Tetragonal Sr2Cd2SiGe from first principles

This crystal was derived from Sr2Mg2SiGe (P4mm) by replacing Mg by Cd.

r2SCAN: meta-GGA DFT (our DFT code), gave the structure
PBEsol: plane-wave DFT (our DFT code), relaxed for itself

Computing times, on virtual CPUs of a shared AMD EPYC server
Method | k-points | One run
r2SCAN (our DFT code) | 9×9×6 | 79 s on 1 CPU
PBEsol (our DFT code) | 9×9×6 | 49 s on 1 CPU
rSCAN (GPAW) | 9×9×6 | not given
mBEEF (VASP) | 9×9×6 | not given
HSE06 (our DFT code) | 7×7×5 | 85 s on 4 CPUs
HISS (our DFT code) | 7×7×5 | 82 s on 4 CPUs
One run is the wall time to compute the 6-atom cell from scratch, at fixed geometry with those k-points, plus any analysis of its bands, orbitals and charges, which differs between methods.

The plasma energy is the unscreened one, from the bands' slopes on the Fermi surface, which was sampled on a fine grid of its own, and not on the k-mesh. It is not the plasmon's energy, which is shifted by transitions between bands. Among metals that have been measured, Drude fits to optical data mostly come within 10% of such values for simple and noble metals. They are up to about 40% lower for transition metals and their compounds, and lower still for strongly correlated ones. The mean over directions is a root mean square, and can be far from the value in any one direction: here the values in the basal plane and along c differ by a factor of up to 4.6. The product ρλ of resistivity and mean free path follows from the Fermi surface alone, which was sampled on a fine grid of its own, and not on the k-mesh. It assumes one mean free path λ for all electrons, and gives neither ρ nor λ by itself. The smaller it is, the less resistivity a thin film's or wire's surfaces add. As a guide to real films it is rough: among metals that have been measured, fits to resistivity against thickness match it for some, and are larger for most, at times tenfold. The mean over directions is a harmonic one, and can be far from the value in any one direction: here the values in the basal plane and along c differ more than tenfold.

Property | r2SCAN | PBEsol
Formation energy (eV/atom) | −0.458 | −0.425
Volume per atom (Å³) | 26.05 | 25.12
Drude plasma energy (mean over directions), in eV | 1.66 | 2.12
Resistivity times mean free path, ρλ (mean over directions), in 10⁻¹⁶ Ω m² | 111 | 56

It has no band gap in r2SCAN. It has none in HSE06 or HISS either. With a finer grid through the Fermi surface, r2SCAN gives a Drude plasma energy (mean over directions) of 1.73 eV and a resistivity times mean free path, ρλ (mean over directions) of 101 × 10⁻¹⁶ Ω m².

At 0 K, r2SCAN finds no imaginary vibration in a supercell of 108 atoms.

The crystal is tetragonal (P4mm). Its primitive cell in POSCAR format:
Sr2Cd2SiGe
1.0
4.5472 0 0
0 4.5472 0
0 0 7.5596
Cd Si Ge Sr
2 1 1 2
Direct
0.5 0 0.6627
0 0.5 0.6627
0.5 0.5 0.885
0 0 0.4293
0 0 0.9915
0.5 0.5 0.3295